Relaxed structures: CsI

Biaxial strain was applied to CsI in the (111) plane. Positive strain is tensile. The atoms and the rest of the lattice relaxed, so that the only stress is the imposed one.

CsI (Fm-3m), relaxed in PBEsol (Quantum ESPRESSO):
{"group": "Fm-3m", "cell": {"a": 7.632}, "sites": [["Cs", "4a", 0, 0, 0], ["I", "4b", 0, 0, 0.5]]}

CsI (Fm-3m), +1% biaxial strain in the (111) plane, relaxed in PBEsol (Quantum ESPRESSO):
{"group": "R-3m", "cell": {"a": 5.451, "c": 13.038}, "sites": [["Cs", "3a", 0, 0, 0], ["I", "3b", 0, 0, 0.5]]}

CsI (Fm-3m), +1% biaxial strain in the (111) plane, relaxed in PBE (CP2K):
{"group": "R-3m", "cell": {"a": 5.617, "c": 13.461}, "sites": [["Cs", "3a", 0, 0, 0], ["I", "3b", 0, 0, 0.5]]}

CsI (Fm-3m), +2% biaxial strain in the (111) plane, relaxed in PBEsol (Quantum ESPRESSO):
{"group": "R-3m", "cell": {"a": 5.505, "c": 12.851}, "sites": [["Cs", "3a", 0, 0, 0], ["I", "3b", 0, 0, 0.5]]}

CsI (Fm-3m), +2% biaxial strain in the (111) plane, relaxed in PBE (CP2K):
{"group": "R-3m", "cell": {"a": 5.672, "c": 13.296}, "sites": [["Cs", "3a", 0, 0, 0], ["I", "3b", 0, 0, 0.5]]}

CsI (Fm-3m), +3% biaxial strain in the (111) plane, relaxed in PBEsol (Quantum ESPRESSO):
{"group": "R-3m", "cell": {"a": 5.559, "c": 12.656}, "sites": [["Cs", "3a", 0, 0, 0], ["I", "3b", 0, 0, 0.5]]}

CsI (Fm-3m), +3% biaxial strain in the (111) plane, relaxed in PBE (CP2K):
{"group": "R-3m", "cell": {"a": 5.728, "c": 13.126}, "sites": [["Cs", "3a", 0, 0, 0], ["I", "3b", 0, 0, 0.5]]}

CsI (Fm-3m), +3% biaxial strain in the (111) plane, other dimensions held, relaxed in PBEsol (Quantum ESPRESSO):
{"group": "R-3m", "cell": {"a": 5.559, "c": 13.219}, "sites": [["Cs", "3a", 0, 0, 0], ["I", "3b", 0, 0, 0.5]]}

CsI (Fm-3m), +3% biaxial strain in the (111) plane, other dimensions held, relaxed in PBE (CP2K):
{"group": "R-3m", "cell": {"a": 5.728, "c": 13.622}, "sites": [["Cs", "3a", 0, 0, 0], ["I", "3b", 0, 0, 0.5]]}
